Relaxed structures: SrBiAsO6

In SrBiAsO6, every Sr atom was replaced by Ca or Ba. Each began in the structure of SrBiAsO6, and the atoms and the lattice relaxed within its symmetry.

SrBiAsO6 (P312), relaxed in LDA (our DFT code):
{"group": "P312", "cell": {"a": 5.208, "c": 5.256}, "sites": [["As", "1d", "1/3", "2/3", 0.5], ["Bi", "1f", "2/3", "1/3", 0.5], ["O", "6l", 0.0362, 0.393, 0.2933], ["Sr", "1a", 0, 0, 0]]}

SrBiAsO6 (P312), relaxed in BEEF-vdW (VASP):
{"group": "P312", "cell": {"a": 5.342, "c": 5.452}, "sites": [["As", "1d", "1/3", "2/3", 0.5], ["Bi", "1f", "2/3", "1/3", 0.5], ["O", "6l", 0.0355, 0.3944, 0.2961], ["Sr", "1a", 0, 0, 0]]}

CaBiAsO6 (P312), relaxed in LDA (our DFT code):
{"group": "P312", "cell": {"a": 5.17, "c": 4.908}, "sites": [["As", "1d", "1/3", "2/3", 0.5], ["Bi", "1f", "2/3", "1/3", 0.5], ["Ca", "1a", 0, 0, 0], ["O", "6l", 0.0363, 0.3849, 0.2811]]}

CaBiAsO6 (P312), relaxed in BEEF-vdW (VASP):
{"group": "P312", "cell": {"a": 5.298, "c": 5.121}, "sites": [["As", "1d", "1/3", "2/3", 0.5], ["Bi", "1f", "2/3", "1/3", 0.5], ["Ca", "1a", 0, 0, 0], ["O", "6l", 0.0356, 0.3863, 0.2852]]}

CaBiAsO6 (P312), relaxed in r2SCAN+D3(BJ) (our DFT code):
{"group": "P312", "cell": {"a": 5.194, "c": 4.983}, "sites": [["As", "1d", "1/3", "2/3", 0.5], ["Bi", "1f", "2/3", "1/3", 0.5], ["Ca", "1a", 0, 0, 0], ["O", "6l", 0.0359, 0.386, 0.2843]]}

BaBiAsO6 (P312), relaxed in LDA (our DFT code):
{"group": "P312", "cell": {"a": 5.241, "c": 5.646}, "sites": [["As", "1d", "1/3", "2/3", 0.5], ["Ba", "1a", 0, 0, 0], ["Bi", "1f", "2/3", "1/3", 0.5], ["O", "6l", 0.036, 0.3996, 0.3057]]}

BaBiAsO6 (P312), relaxed in BEEF-vdW (VASP):
{"group": "P312", "cell": {"a": 5.379, "c": 5.824}, "sites": [["As", "1d", "1/3", "2/3", 0.5], ["Ba", "1a", 0, 0, 0], ["Bi", "1f", "2/3", "1/3", 0.5], ["O", "6l", 0.0354, 0.401, 0.3073]]}

BaBiAsO6 (P312), relaxed in r2SCAN+D3(BJ) (our DFT code):
{"group": "P312", "cell": {"a": 5.267, "c": 5.747}, "sites": [["As", "1d", "1/3", "2/3", 0.5], ["Ba", "1a", 0, 0, 0], ["Bi", "1f", "2/3", "1/3", 0.5], ["O", "6l", 0.0355, 0.4003, 0.3091]]}

BaBiAsO6 (P312), held on the lattice of SrBiAsO6, relaxed in r2SCAN (our DFT code):
{"group": "P312", "cell": {"a": 5.243, "c": 5.382}, "sites": [["As", "1d", "1/3", "2/3", 0.5], ["Ba", "1a", 0, 0, 0], ["Bi", "1f", "2/3", "1/3", 0.5], ["O", "6l", 0.0353, 0.4047, 0.2973]]}

BaBiAsO6 (P312), held on the lattice of SrBiAsO6, relaxed in PBEsol (VASP):
{"group": "P312", "cell": {"a": 5.262, "c": 5.36}, "sites": [["As", "1d", "1/3", "2/3", 0.5], ["Ba", "1a", 0, 0, 0], ["Bi", "1f", "2/3", "1/3", 0.5], ["O", "6l", 0.0349, 0.4034, 0.2938]]}

BaBiAsO6 (P312), held on the lattice of SrBiAsO6, relaxed in LDA (our DFT code):
{"group": "P312", "cell": {"a": 5.208, "c": 5.256}, "sites": [["As", "1d", "1/3", "2/3", 0.5], ["Ba", "1a", 0, 0, 0], ["Bi", "1f", "2/3", "1/3", 0.5], ["O", "6l", 0.0356, 0.4048, 0.2923]]}

BaBiAsO6 (P312), held on the lattice of SrBiAsO6, relaxed in BEEF-vdW (VASP):
{"group": "P312", "cell": {"a": 5.342, "c": 5.453}, "sites": [["As", "1d", "1/3", "2/3", 0.5], ["Ba", "1a", 0, 0, 0], ["Bi", "1f", "2/3", "1/3", 0.5], ["O", "6l", 0.0351, 0.4041, 0.2959]]}

BaBiAsO6 (P312), held on the lattice of SrBiAsO6, relaxed in r2SCAN+D3(BJ) (our DFT code):
{"group": "P312", "cell": {"a": 5.233, "c": 5.338}, "sites": [["As", "1d", "1/3", "2/3", 0.5], ["Ba", "1a", 0, 0, 0], ["Bi", "1f", "2/3", "1/3", 0.5], ["O", "6l", 0.0352, 0.4052, 0.2957]]}
